Relaxed structures: Fe2CoSi

Films of Fe2CoSi with (110) faces were cut to different thicknesses. Each has the bulk's composition, and bare surfaces. The in-plane lattice was held at the bulk's, and all atoms relaxed.

Fe2CoSi (F-43m), spin-polarized, relaxed in r2SCAN+rVV10:
{"group": "F-43m", "cell": {"a": 5.552}, "sites": [["Co", "4b", 0, 0, 0.5], ["Fe", "4a", 0, 0, 0], ["Fe", "4c", 0.25, 0.25, 0.25], ["Si", "4d", 0.25, 0.25, 0.75]]}

The (110) surface of Fe2CoSi (F-43m), 3.9 Å film, spin-polarized, relaxed in r2SCAN:
8
Lattice="5.5661 0 0 0 3.9358 0 0 0 14.9564" pbc="T T F"
Fe 2.722 1.968 6.331
Si 1.33 0 6.527
Fe 4.26 0 6.519
Co 0.038 1.968 6.564
Co 2.821 0 8.392
Fe 1.477 1.968 8.438
Si 4.113 1.968 8.43
Fe 5.505 0 8.625

The (110) surface of Fe2CoSi (F-43m), 3.9 Å film, spin-polarized, relaxed in PBEsol:
8
Lattice="5.5333 0 0 0 3.9127 0 0 0 14.9564" pbc="T T F"
Fe 4.189 0 6.43
Si 1.351 0 6.494
Fe 2.696 1.956 6.513
Co 0.064 1.956 6.611
Co 2.831 0 8.345
Fe 5.463 0 8.443
Fe 1.422 1.956 8.526
Si 4.118 1.956 8.462

The (110) surface of Fe2CoSi (F-43m), 3.9 Å film, spin-polarized, relaxed in r2SCAN+rVV10:
8
Lattice="5.5521 0 0 0 3.926 0 0 0 14.9564" pbc="T T F"
Fe 2.716 1.963 6.333
Si 1.329 0 6.526
Fe 4.245 0 6.516
Co 0.039 1.963 6.565
Co 2.815 0 8.391
Fe 1.469 1.963 8.44
Si 4.105 1.963 8.431
Fe 5.492 0 8.624

The (110) surface of Fe2CoSi (F-43m), 5.9 Å film, spin-polarized, relaxed in r2SCAN:
12
Lattice="5.5661 0 0 0 3.9358 0 0 0 16.9127" pbc="T T F"
Fe 2.728 1.968 6.343
Si 1.355 0 6.482
Fe 4.197 0 6.485
Co 0.031 1.968 6.524
Co 2.804 0 8.456
Fe 5.561 0 8.456
Fe 1.439 1.968 8.456
Si 4.186 1.968 8.456
Si 1.355 0 10.431
Fe 4.197 0 10.428
Co 0.031 1.968 10.388
Fe 2.728 1.968 10.569

The (110) surface of Fe2CoSi (F-43m), 5.9 Å film, spin-polarized, relaxed in PBEsol:
12
Lattice="5.5333 0 0 0 3.9127 0 0 0 16.9127" pbc="T T F"
Si 1.36 0 6.491
Fe 4.163 0 6.468
Fe 2.731 1.956 6.502
Co 0.029 1.956 6.584
Co 2.797 0 8.456
Fe 5.513 0 8.456
Fe 1.411 1.956 8.456
Si 4.145 1.956 8.456
Co 0.029 1.956 10.329
Si 1.36 0 10.422
Fe 4.163 0 10.445
Fe 2.731 1.956 10.41

The (110) surface of Fe2CoSi (F-43m), 5.9 Å film, spin-polarized, relaxed in r2SCAN+rVV10:
12
Lattice="5.5521 0 0 0 3.926 0 0 0 16.9127" pbc="T T F"
Fe 2.723 1.963 6.35
Si 1.351 0 6.482
Fe 4.187 0 6.486
Co 0.031 1.963 6.531
Co 2.797 0 8.456
Fe 5.547 0 8.456
Fe 1.436 1.963 8.456
Si 4.174 1.963 8.456
Si 1.351 0 10.431
Fe 4.187 0 10.427
Co 0.031 1.963 10.381
Fe 2.723 1.963 10.563

The (110) surface of Fe2CoSi (F-43m), 7.8 Å film, spin-polarized, relaxed in r2SCAN:
16
Lattice="5.5661 0 0 0 3.9358 0 0 0 18.8691" pbc="T T F"
Fe 2.718 1.968 6.339
Si 1.351 0 6.491
Fe 4.195 0 6.482
Co 0.03 1.968 6.514
Co 2.8 0 8.425
Fe 1.415 1.968 8.449
Si 4.185 1.968 8.435
Fe 0.005 0 8.456
Si 1.402 0 10.434
Fe 4.198 0 10.42
Co 0.017 1.968 10.444
Fe 2.788 1.968 10.413
Co 2.813 0 12.355
Fe 1.412 1.968 12.387
Si 4.134 1.968 12.379
Fe 5.501 0 12.53

The (110) surface of Fe2CoSi (F-43m), 7.8 Å film, spin-polarized, relaxed in PBEsol:
16
Lattice="5.5333 0 0 0 3.9127 0 0 0 18.8691" pbc="T T F"
Si 1.357 0 6.483
Fe 4.164 0 6.466
Fe 2.715 1.956 6.518
Co 0.032 1.956 6.582
Co 2.787 0 8.441
Fe 5.527 0 8.449
Fe 1.397 1.956 8.465
Si 4.154 1.956 8.458
Si 1.387 0 10.412
Fe 4.164 0 10.404
Co 0.02 1.956 10.429
Fe 2.76 1.956 10.42
Co 2.799 0 12.287
Fe 5.482 0 12.351
Fe 1.397 1.956 12.403
Si 4.124 1.956 12.386

The (110) surface of Fe2CoSi (F-43m), 7.8 Å film, spin-polarized, relaxed in r2SCAN+rVV10:
16
Lattice="5.5521 0 0 0 3.926 0 0 0 18.8691" pbc="T T F"
Fe 2.713 1.963 6.346
Si 1.347 0 6.491
Fe 4.184 0 6.484
Co 0.029 1.963 6.521
Co 2.793 0 8.427
Si 4.174 1.963 8.437
Fe 0.005 0 8.458
Fe 1.412 1.963 8.451
Si 1.398 0 10.432
Fe 4.188 0 10.418
Co 0.016 1.963 10.442
Fe 2.781 1.963 10.411
Co 2.805 0 12.348
Fe 1.408 1.963 12.385
Si 4.123 1.963 12.378
Fe 5.489 0 12.523
